Relaxed structures: SrMgLaIn

One point defect at a time was put into SrMgLaIn: La-on-Mg antisite; La vacancy; Mg-on-La antisite. The perfect cell has 32 atoms. Its lattice was held, and the atoms relaxed.

SrMgLaIn (F-43m), relaxed in PBEsol:
{"group": "F-43m", "cell": {"a": 7.927}, "sites": [["In", "4c", 0.25, 0.25, 0.25], ["La", "4b", 0, 0, 0.5], ["Mg", "4d", 0.25, 0.25, 0.75], ["Sr", "4a", 0, 0, 0]]}

A neutral La-on-Mg antisite in SrMgLaIn (F-43m), 32-atom cell, relaxed in PBEsol:
32
Lattice="0 7.9268 7.9268 7.9268 0 7.9268 7.9268 7.9268 0" pbc="T T T"
Sr 7.917 7.902 0.049
In 2.087 2.087 1.868
In 5.916 5.937 2.151
La 8.054 8.054 3.827
La 3.892 3.874 3.994
Sr 11.835 7.919 3.979
Sr 7.904 11.835 3.965
La 6.339 6.338 5.544
In 5.959 1.924 5.948
In 1.926 5.938 5.924
In 9.733 5.918 5.942
In 5.941 9.733 5.966
Mg 9.87 9.891 6.073
Sr 4.024 4.026 7.855
La 11.895 7.874 7.902
La 7.875 11.909 7.914
La 7.891 3.893 8.007
La 3.877 7.891 7.991
Sr 7.972 7.95 8.092
In 10.013 10.014 9.795
Mg 9.923 5.834 9.919
Mg 5.836 9.894 9.888
Mg 13.737 9.875 9.914
Mg 9.896 13.736 9.938
In 5.934 5.955 9.959
Sr 7.953 11.719 11.837
La 7.95 7.95 11.858
Sr 11.719 7.974 11.857
La 11.907 11.893 11.936
Mg 13.954 13.955 13.78
Mg 9.89 9.919 13.976
Sr 11.966 11.967 15.769

A neutral La-on-Mg antisite in SrMgLaIn (F-43m), 32-atom cell, relaxed in r2SCAN:
32
Lattice="0 8.0509 8.0509 8.0509 0 8.0509 8.0509 8.0509 0" pbc="T T T"
Sr 8.031 8.027 0.037
In 2.113 2.114 1.904
In 6.013 6.021 2.185
La 8.186 8.186 3.882
La 3.936 3.93 4.039
Sr 12.031 8.031 4.042
Sr 8.027 12.032 4.038
La 6.459 6.458 5.611
In 6.046 1.975 6.03
In 1.975 6.038 6.023
In 9.883 6.012 6.048
In 6.021 9.883 6.056
Mg 10.028 10.034 6.161
Sr 4.082 4.082 7.986
La 12.087 8.001 8.028
La 8.002 12.091 8.033
La 8.029 3.936 8.139
La 3.93 8.03 8.132
Sr 8.092 8.084 8.214
In 10.162 10.162 9.957
Mg 10.067 5.938 10.063
In 6.039 6.046 10.094
Mg 13.959 10.028 10.085
Mg 5.939 10.055 10.052
Mg 10.035 13.959 10.091
Sr 11.905 8.092 12.035
Sr 8.084 11.905 12.027
La 8.059 8.058 12.061
La 12.091 12.087 12.118
Mg 14.161 14.161 14.009
Mg 10.056 10.069 14.181
Sr 12.147 12.147 16.024

A neutral La vacancy in SrMgLaIn (F-43m), 32-atom cell, relaxed in PBEsol:
31
Lattice="0 7.9268 7.9268 7.9268 0 7.9268 7.9268 7.9268 0" pbc="T T T"
Sr 7.925 7.922 0.294
In 2.109 2.123 2.009
In 5.796 5.81 2.009
Mg 2.677 5.242 2.569
La 7.907 7.939 3.755
Sr 7.934 3.962 3.985
Sr 11.884 7.912 3.985
In 9.742 6.104 5.912
Mg 6.141 6.174 5.922
Mg 9.672 9.705 5.922
In 6.073 9.773 5.928
In 6.18 1.739 6.003
In 1.732 6.187 5.972
Sr 3.949 3.97 7.279
La 8.023 4.062 7.995
La 11.784 7.823 7.995
La 4.017 8.032 7.979
La 7.814 11.829 7.979
Sr 7.899 7.947 8.192
Mg 13.612 10.161 9.737
In 5.708 5.741 9.806
In 10.105 10.138 9.806
Mg 10.145 13.628 9.771
Mg 5.339 10.507 10.341
La 7.914 7.932 11.67
Sr 11.869 7.985 11.902
Sr 15.788 11.904 11.902
La 11.88 11.893 12.048
Mg 9.682 9.718 13.933
Mg 14.055 14.091 13.933
Sr 11.865 11.908 15.58

A neutral Mg-on-La antisite in SrMgLaIn (F-43m), 32-atom cell, relaxed in PBEsol:
{"group": "F-43m", "cell": {"a": 15.854}, "sites": [["In", "16e", 0.127, 0.127, 0.373], ["In", "16e", 0.1271, 0.1271, 0.8729], ["La", "4c", 0.25, 0.25, 0.25], ["La", "24f", 0, 0, 0.2531], ["Mg", "4d", 0.25, 0.25, 0.75], ["Mg", "16e", 0.1261, 0.1261, 0.1261], ["Mg", "16e", 0.1314, 0.1314, 0.6314], ["Sr", "4a", 0, 0, 0], ["Sr", "4b", 0, 0, 0.5], ["Sr", "24g", 0.0025, 0.25, 0.75]]}

A neutral Mg-on-La antisite in SrMgLaIn (F-43m), 32-atom cell, relaxed in r2SCAN:
{"group": "F-43m", "cell": {"a": 16.102}, "sites": [["In", "16e", 0.1272, 0.1272, 0.3728], ["In", "16e", 0.1286, 0.1286, 0.8714], ["La", "4c", 0.25, 0.25, 0.25], ["La", "24f", 0, 0, 0.2534], ["Mg", "4d", 0.25, 0.25, 0.75], ["Mg", "16e", 0.1264, 0.1264, 0.1264], ["Mg", "16e", 0.1334, 0.1334, 0.6334], ["Sr", "4a", 0, 0, 0], ["Sr", "4b", 0, 0, 0.5], ["Sr", "24g", 0.0021, 0.25, 0.75]]}
